MgInBi (F-43m)

The starting structure is a calculated one from the Alexandria database (agm001240634).

VASP relaxed the cell in r2SCAN, with PBE PAW potentials (Mg, In_d, Bi_d), a 450 eV cutoff, Gaussian smearing of 0.02 eV. A copy was also relaxed with PBEsol (VASP), the machine-learned potential PET-OMAD-S and SG4 (VASP).

Computing times, on virtual CPUs of a shared Intel Xeon server
Method | k-points | One run
r2SCAN (VASP) | 8×8×8 | not given
r2SCAN (GPAW) | 8×8×8 | 87 s on 4 CPUs
PBEsol (VASP) | 8×8×8 | not given
SG4 (VASP) | 8×8×8 | not given
HSE06 (VASP) | 3×3×3 | not given
HSEsol (VASP) | 3×3×3 | not given
PET-OMAD-S | n/a | under 1 s on 1 CPU
One run is the wall time to compute the 3-atom cell from scratch, at fixed geometry with those k-points, plus any analysis of its bands, orbitals and charges, which differs between methods. Semilocal runs correct the energies, forces and stresses of HSE06 (VASP) and HSEsol (VASP) for a coarse k-mesh, and a single run's time leaves them out.

Spin-orbit coupling is left out of the properties listed below, though the crystal holds Bi. SG4 is a GGA for solids, built on the semiclassical atom's expansion to fourth order. SG4 typically makes a semiconductor's gap 1.2 eV too narrow.

Cubic, F-43m (No. 216), with a = 7.057 Å
Mg 4a (0, 0, 0)
In 4c (1/4, 1/4, 1/4)
Bi 4d (1/4, 1/4, 3/4)

Property | r2SCAN | PBEsol | PET-OMAD-S | SG4
Band gap (eV) | 0.03 | 0.00 | n/a | 0.00
Formation energy (eV/atom) | −0.103 | −0.077 | −0.075 | −0.052
Volume per atom (Å³) | 29.29 | 28.65 | 28.74 | 28.48
Bulk modulus (GPa) | n/a | 40 | 35 | 41
Shear modulus (GPa) | n/a | 14 | 5 | 14
Debye temperature from elasticity (K) | n/a | 155 | 95 | 157
Highest TO phonon at Γ (cm⁻¹) | n/a | 196 | 193 | 202

The r2SCAN gap is so narrow that the bands may be crossed or inverted.

At 0 K, PBEsol finds no imaginary vibration at the zone centre.